Computed properties of CuGaAsCl (Cc)

The starting structure is that of AgGaS2 (Cc), with S replaced by equal parts of As and Cl and Ag replaced by Cu in one ordered arrangement.

GPAW relaxed the cell in PBE, with GPAW's PBE PAW data sets, plane waves to 550 eV, Gaussian smearing of 0.02 eV. A copy was also relaxed with the machine-learned potential PET-OMAD-S.

Computing times, on virtual CPUs of a shared server
Method | k-points | One run
PBE (GPAW) | 5×5×5 | 2.3 min on 2 CPUs
PET-OMAD-S | n/a | under 1 s on 1 CPU
One run is the wall time to compute the 8-atom cell from scratch, at fixed geometry with those k-points, plus any analysis of its bands, orbitals and charges, which differs between methods.

data_CuGaAsCl
_symmetry_space_group_name_H-M 'Cc'
_symmetry_Int_Tables_number 9
_cell_length_a 8.513
_cell_length_b 7.915
_cell_length_c 7.041
_cell_angle_alpha 90
_cell_angle_beta 124.75
_cell_angle_gamma 90
loop_
_atom_site_label
_atom_site_fract_x
_atom_site_fract_y
_atom_site_fract_z
Cl1 0.0931 0.4015 0.2197
Cu1 0.0957 0.1525 0.0484
Ga1 0.4616 0.1688 0.9661
As1 0.1217 0.1 0.7408

Ga has 2 As at 2.44 and 2 Cl at 2.58 to 2.61 Å; Cu has 2 As at 2.34 to 2.35 and 1 Cl at 2.32 Å.

Property | PBE | PET-OMAD-S
Band gap (eV) | 0.28 | n/a
Formation energy (eV/atom) | −0.308 | −0.245
Volume per atom (Å³) | 24.36 | 22.10
Bulk modulus (GPa) | 24 | 31
Shear modulus (GPa) | 12 | 12
Highest TO phonon at Γ (cm⁻¹) | 283 | 293

At 0 K, PBE finds no imaginary vibration at the zone centre.